Orthorhombic BeHgCdSe3 from first principles

This crystal was derived from BeHgZnTe3 (Imm2; itself made from ZnTe by substitution) by replacing Zn by Cd, then replacing Te by Se.

r2SCAN: meta-GGA DFT (our DFT code), gave the structure
HSE06: hybrid DFT (our DFT code), relaxed for itself
PBEsol: plane-wave DFT (our DFT code), relaxed for itself

Computing times, on virtual CPUs of a shared AMD EPYC server
Method | k-points | One run
r2SCAN (our DFT code) | 7×7×7 | 1.9 min on 1 CPU
r2SCAN (VASP) | 7×7×7 | not given
PBEsol (our DFT code) | 7×7×7 | 74 s on 1 CPU
rSCAN (VASP) | 7×7×7 | not given
LMBJ (VASP) | 7×7×7 | not given
r2SCAN50 (VASP) | 4×4×4 | not given
HSE06 (our DFT code) | 4×4×4 | 68 s on 2 CPUs
One run is the wall time to compute the 6-atom cell from scratch, at fixed geometry with those k-points, plus any analysis of its bands, orbitals and charges, which differs between methods. Semilocal runs correct the energies, forces and stresses of HSE06 (our DFT code) for a coarse k-mesh, and a single run's time leaves them out.

Spin-orbit coupling is left out of the properties listed below, though the crystal holds Hg. The HSE06 k-mesh is coarse, which can put its gap about 0.1 eV off.

data_BeHgCdSe3
_symmetry_space_group_name_H-M 'Imm2'
_symmetry_Int_Tables_number 44
_cell_length_a 4.03
_cell_length_b 4.045
_cell_length_c 18.172
_cell_angle_alpha 90
_cell_angle_beta 90
_cell_angle_gamma 90
loop_
_atom_site_label
_atom_site_fract_x
_atom_site_fract_y
_atom_site_fract_z
Be1 0 0 0.5003
Cd1 0 0 0.1568
Se1 0 0.5 0.2485
Se2 0.5 0 0.0632
Se3 0.5 0 0.4377
Hg1 0 0 0.8433

Property | r2SCAN | HSE06 | PBEsol
Band gap (eV) | 0.85 | 1.33 | 0.41
Formation energy (eV/atom) | −0.577 | −0.594 | −0.456
Volume per atom (Å³) | 24.68 | 24.64 | 24.11
Bulk modulus (GPa) | n/a | n/a | 59
Harmonic-mean electron mass (m_e) | 0.102 | 0.119 | 0.060

In r2SCAN the gap is direct; the valence edge is mainly Se p. r2SCAN50 typically makes a semiconductor's gap 2.2 eV too wide. The hybrid r2SCAN50 in the program VASP disagrees on the band gap, giving 3.67 eV. BLYP in the program VASP disagrees on the volume per atom, giving 26.95 Å³.

At 0 K, r2SCAN finds no imaginary vibration at the zone centre, though the machine-learned potential SevenNet-0 finds a vibration that is very soft or unstable.